Crystal record: AuP2SbSe6 (C2)

AuP2SbSe6 was derived from AgP2VSe6 (C2) by replacing V by Sb, then replacing Ag by Au.

How was it computed?
We optimised the atoms and lattice with plane-wave r2SCAN+D3(BJ) in VASP, keeping the symmetry. We then ran the hybrid HSE06@PBE (GPAW) on the result.

Computing times, on virtual CPUs of a shared server
Method | k-points | One run
r2SCAN+D3(BJ) (VASP) | 4×4×4 | not given
r2SCAN+D3(BJ) (GPAW) | 4×4×4 | 5.9 min on 4 CPUs
r2SCAN+rVV10 (VASP) | 4×4×4 | not given
HSE06@PBE (GPAW) | 3×3×2 | 2.7 min on 2 CPUs
One run is the wall time to compute the 10-atom cell from scratch, at fixed geometry with those k-points, plus any analysis of its bands, orbitals and charges, which differs between methods.

A machine-learned potential finds that this structure, once disturbed, distorts and gains at least 10 meV per atom. The formation energy's elemental references include orthorhombic P.

What does the calculation predict?
Method | Band gap (eV) | Formation energy (eV/atom) | Volume per atom (Å³) | Harmonic-mean electron mass (m_e)
r2SCAN+D3(BJ) | 1.26 | −0.104 | 25.51 | 0.716
HSE06@PBE | 1.62 | n/a | n/a | n/a

In r2SCAN+D3(BJ) the gap is indirect; the valence edge is mainly Se p. PBE+D3(BJ) in the program VASP disagrees on the harmonic-mean electron mass, giving 0.498 m_e.

What is known of its stability?
At 0 K, the machine-learned potential MACE-MPA-0+D3(BJ) finds it unstable, with imaginary vibration at the zone centre (down to 47i cm⁻¹).

Where are the atoms?
The crystal is monoclinic (C2). Its primitive cell in JSON:
{"lattice_angstrom": [[3.2449, -5.8153, -0.004], [3.2449, 5.8153, -0.004], [-2.075, 0.0, 6.7621]], "species": ["P", "P", "Sb", "Se", "Se", "Se", "Se", "Se", "Se", "Au"], "fractional": [[0.0399, 0.0571, 0.1682], [0.9429, 0.9601, 0.8318], [0.3256, 0.6744, 0.0], [0.8985, 0.6142, 0.7268], [0.3858, 0.1015, 0.2732], [0.0794, 0.4107, 0.2767], [0.5893, 0.9206, 0.7233], [0.251, 0.2584, 0.756], [0.7416, 0.749, 0.244], [0.7127, 0.2873, 0.0]]}